Relaxed structures: Ni3AuIn2

In Ni3AuIn2, every In atom was replaced by Al, Cu or Sn. Each began in the structure of Ni3AuIn2, and the atoms and the lattice relaxed within its symmetry.

Ni3AuIn2 (P6/mmm), relaxed in PBEsol (VASP):
{"group": "P6/mmm", "cell": {"a": 5.113, "c": 4.329}, "sites": [["Au", "1a", 0, 0, 0], ["In", "2d", "1/3", "2/3", 0.5], ["Ni", "3f", 0, 0.5, 0]]}

Ni3AuAl2 (P6/mmm), unstable to distortion according to a learned potential, relaxed in PBEsol (VASP):
{"group": "P6/mmm", "cell": {"a": 5.025, "c": 3.92}, "sites": [["Al", "2d", "1/3", "2/3", 0.5], ["Au", "1a", 0, 0, 0], ["Ni", "3f", 0, 0.5, 0]]}

Ni3AuCu2 (P6/mmm), spin-polarized, unstable to distortion according to a learned potential, relaxed in PBEsol (VASP):
{"group": "P6/mmm", "cell": {"a": 4.913, "c": 3.933}, "sites": [["Au", "1a", 0, 0, 0], ["Cu", "2d", "1/3", "2/3", 0.5], ["Ni", "3f", 0, 0.5, 0]]}

Ni3AuSn2 (P6/mmm), relaxed in PBEsol (VASP):
{"group": "P6/mmm", "cell": {"a": 5.199, "c": 4.196}, "sites": [["Au", "1a", 0, 0, 0], ["Ni", "3f", 0, 0.5, 0], ["Sn", "2d", "1/3", "2/3", 0.5]]}

Ni3AuAl2 (P6/mmm), held on the lattice of Ni3AuIn2, spin-polarized, relaxed in r2SCAN (VASP):
{"group": "P6/mmm", "cell": {"a": 5.148, "c": 4.354}, "sites": [["Al", "2d", "1/3", "2/3", 0.5], ["Au", "1a", 0, 0, 0], ["Ni", "3f", 0, 0.5, 0]]}

Ni3AuAl2 (P6/mmm), held on the lattice of Ni3AuIn2, spin-polarized, relaxed in PBEsol (VASP):
{"group": "P6/mmm", "cell": {"a": 5.113, "c": 4.329}, "sites": [["Al", "2d", "1/3", "2/3", 0.5], ["Au", "1a", 0, 0, 0], ["Ni", "3f", 0, 0.5, 0]]}
